Computed properties of Pb3Ge5 (Pm)

This crystal was modelled from Sn3Ge5 (Pm; itself made from Ge by substitution) by replacing Sn by Pb.

How was it computed?
GPAW relaxed the cell in PBEsol, with GPAW's PBE PAW data sets, plane waves to 550 eV, Gaussian smearing of 0.1 eV. A copy was also relaxed with the machine-learned potential PET-OMat-S and r2SCAN (VASP).

Computing times, on virtual CPUs of a shared server
Method | k-points | One run
PBEsol (GPAW) | 4×7×2 | 4.2 min on 8 CPUs
r2SCAN (VASP) | 4×7×2 | not given
PET-OMat-S | n/a | under 1 s on 1 CPU
One run is the wall time to compute the 16-atom cell from scratch, at fixed geometry with those k-points, plus any analysis of its bands, orbitals and charges, which differs between methods.

The density of states is a broadened average over interpolated bands, and can be 20% or more from the value at the Fermi level itself.

What does the calculation predict?
Property | PBEsol | PET-OMat-S | r2SCAN
Formation energy (eV/atom) | 0.249 | 0.233 | 0.246
Volume per atom (Å³) | 29.12 | 31.00 | 29.65
Bulk modulus (GPa) | n/a | 41 | n/a
Density of states within 0.4 eV of E_F (states/eV per atom) | 0.20 | n/a | 0.16
Shear modulus (GPa) | n/a | 20 | n/a

It has no band gap in PBEsol, and the states at the Fermi level are mainly Ge p and Pb p.

What is known of its stability?
At 0 K, local-orbital PBE in the program CP2K finds no imaginary vibration at the zone centre. In PBEsol it is unstable against its elements.

Where are the atoms?
Monoclinic, Pm (No. 6), with a = 7.516 Å, b = 4.334 Å, c = 14.304 Å, β = 90.4°
Ge 1a (0.001, 0, 0.5911), 1a (0.006, 0, 0.1066), 1a (0.669, 0, 0.1490), 1b (0.832, 1/2, 0.8445), 1b (0.490, 1/2, 0.5789), 1b (0.481, 1/2, 0.4073), 1b (0.503, 1/2, 0.1023), 1b (0.183, 1/2, 0.3357), 1b (0.175, 1/2, 0.1587), 1a (0.334, 0, 0.8460)
Pb 1a (0.017, 0, 0.4047), 1a (0.001, 0, 0.9145), 1b (0.825, 1/2, 0.6519), 1a (0.650, 0, 0.3396), 1b (0.500, 1/2, 0.9133), 1a (0.335, 0, 0.6560)